Relaxed structures: Hf2Zr3O10

Biaxial strain was applied to Hf2Zr3O10 in the (001) plane. Positive strain is tensile. The atoms and the rest of the lattice relaxed, so that the only stress is the imposed one.

Hf2Zr3O10 (I4/mmm), +1% biaxial strain in the (001) plane, relaxed in PBE (VASP):
{"group": "I4/mmm", "cell": {"a": 3.642, "c": 25.414}, "sites": [["Hf", "4e", 0, 0, 0.0999], ["O", "4d", 0, 0.5, 0.25], ["O", "8g", 0, 0.5, 0.0504], ["O", "8g", 0, 0.5, 0.1494], ["Zr", "2b", 0, 0, 0.5], ["Zr", "4e", 0, 0, 0.3002]]}

Hf2Zr3O10 (I4/mmm), +2% biaxial strain in the (001) plane, relaxed in PBE (VASP):
{"group": "I4/mmm", "cell": {"a": 3.678, "c": 25.334}, "sites": [["Hf", "4e", 0, 0, 0.0999], ["O", "4d", 0, 0.5, 0.25], ["O", "8g", 0, 0.5, 0.0503], ["O", "8g", 0, 0.5, 0.1494], ["Zr", "2b", 0, 0, 0.5], ["Zr", "4e", 0, 0, 0.3002]]}

Hf2Zr3O10 (I4/mmm), +3% biaxial strain in the (001) plane, relaxed in PBE (VASP):
{"group": "I4/mmm", "cell": {"a": 3.714, "c": 25.26}, "sites": [["Hf", "4e", 0, 0, 0.0999], ["O", "4d", 0, 0.5, 0.25], ["O", "8g", 0, 0.5, 0.0503], ["O", "8g", 0, 0.5, 0.1494], ["Zr", "2b", 0, 0, 0.5], ["Zr", "4e", 0, 0, 0.3002]]}

Hf2Zr3O10 (I4/mmm), +3% biaxial strain in the (001) plane, other dimensions held, relaxed in PBE (VASP):
{"group": "I4/mmm", "cell": {"a": 3.714, "c": 25.501}, "sites": [["Hf", "4e", 0, 0, 0.0999], ["O", "4d", 0, 0.5, 0.25], ["O", "8g", 0, 0.5, 0.0504], ["O", "8g", 0, 0.5, 0.1494], ["Zr", "2b", 0, 0, 0.5], ["Zr", "4e", 0, 0, 0.3002]]}
